Relaxed structures: SiC

A uniaxial stress strained SiC along [111]. Positive strain is tensile. The atoms and the rest of the lattice relaxed, so that the only stress is the imposed one.

SiC (F-43m), +1.5% uniaxial strain along [111], relaxed in PBEsol (Quantum ESPRESSO):
{"group": "R3m", "cell": {"a": 3.076, "c": 7.658}, "sites": [["C", "3a", 0, 0, 0.9995], ["Si", "3a", 0, 0, 0.7505]]}

SiC (F-43m), +1.5% uniaxial strain along [111], relaxed in LDA (GPAW):
{"group": "R3m", "cell": {"a": 3.061, "c": 7.622}, "sites": [["C", "3a", 0, 0, 0.9995], ["Si", "3a", 0, 0, 0.7505]]}

SiC (F-43m), +1.5% uniaxial strain along [111], relaxed in r2SCAN (GPAW):
{"group": "R3m", "cell": {"a": 3.083, "c": 7.675}, "sites": [["C", "3a", 0, 0, 0.9996], ["Si", "3a", 0, 0, 0.7504]]}

SiC (F-43m), +1.5% uniaxial strain along [111], relaxed in vdW-DF-cx (SIESTA):
{"group": "R3m", "cell": {"a": 3.101, "c": 7.721}, "sites": [["C", "3a", 0, 0, 0.0005], ["Si", "3a", 0, 0, 0.2495]]}

SiC (F-43m), +3% uniaxial strain along [111], relaxed in PBEsol (Quantum ESPRESSO):
{"group": "R3m", "cell": {"a": 3.072, "c": 7.771}, "sites": [["C", "3a", 0, 0, 0.0009], ["Si", "3a", 0, 0, 0.2491]]}

SiC (F-43m), +3% uniaxial strain along [111], relaxed in LDA (GPAW):
{"group": "R3m", "cell": {"a": 3.057, "c": 7.734}, "sites": [["C", "3a", 0, 0, 0.9991], ["Si", "3a", 0, 0, 0.7509]]}

SiC (F-43m), +3% uniaxial strain along [111], relaxed in r2SCAN (GPAW):
{"group": "R3m", "cell": {"a": 3.08, "c": 7.788}, "sites": [["C", "3a", 0, 0, 0.9993], ["Si", "3a", 0, 0, 0.7507]]}

SiC (F-43m), +3% uniaxial strain along [111], relaxed in vdW-DF-cx (SIESTA):
{"group": "R3m", "cell": {"a": 3.098, "c": 7.835}, "sites": [["C", "3a", 0, 0, 0.0009], ["Si", "3a", 0, 0, 0.2491]]}

SiC (F-43m), +4.5% uniaxial strain along [111], relaxed in PBEsol (Quantum ESPRESSO):
{"group": "R3m", "cell": {"a": 3.069, "c": 7.884}, "sites": [["C", "3a", 0, 0, 0.9989], ["Si", "3a", 0, 0, 0.7511]]}

SiC (F-43m), +4.5% uniaxial strain along [111], relaxed in LDA (GPAW):
{"group": "R3m", "cell": {"a": 3.054, "c": 7.847}, "sites": [["C", "3a", 0, 0, 0.9989], ["Si", "3a", 0, 0, 0.7511]]}

SiC (F-43m), +4.5% uniaxial strain along [111], relaxed in r2SCAN (GPAW):
{"group": "R3m", "cell": {"a": 3.077, "c": 7.902}, "sites": [["C", "3a", 0, 0, 0.0008], ["Si", "3a", 0, 0, 0.2492]]}

SiC (F-43m), +4.5% uniaxial strain along [111], relaxed in vdW-DF-cx (SIESTA):
{"group": "R3m", "cell": {"a": 3.095, "c": 7.949}, "sites": [["C", "3a", 0, 0, 0.0011], ["Si", "3a", 0, 0, 0.2489]]}

SiC (F-43m), +4.5% uniaxial strain along [111], other dimensions held, relaxed in PBEsol (Quantum ESPRESSO):
{"group": "R3m", "cell": {"a": 3.08, "c": 7.884}, "sites": [["C", "3a", 0, 0, 0.999], ["Si", "3a", 0, 0, 0.751]]}

SiC (F-43m), +4.5% uniaxial strain along [111], other dimensions held, relaxed in LDA (GPAW):
{"group": "R3m", "cell": {"a": 3.066, "c": 7.847}, "sites": [["C", "3a", 0, 0, 0.999], ["Si", "3a", 0, 0, 0.751]]}

SiC (F-43m), +4.5% uniaxial strain along [111], other dimensions held, relaxed in r2SCAN (GPAW):
{"group": "R3m", "cell": {"a": 3.087, "c": 7.902}, "sites": [["C", "3a", 0, 0, 0.9993], ["Si", "3a", 0, 0, 0.7507]]}

SiC (F-43m), +4.5% uniaxial strain along [111], other dimensions held, relaxed in vdW-DF-cx (SIESTA):
{"group": "R3m", "cell": {"a": 3.105, "c": 7.949}, "sites": [["C", "3a", 0, 0, 0.999], ["Si", "3a", 0, 0, 0.751]]}
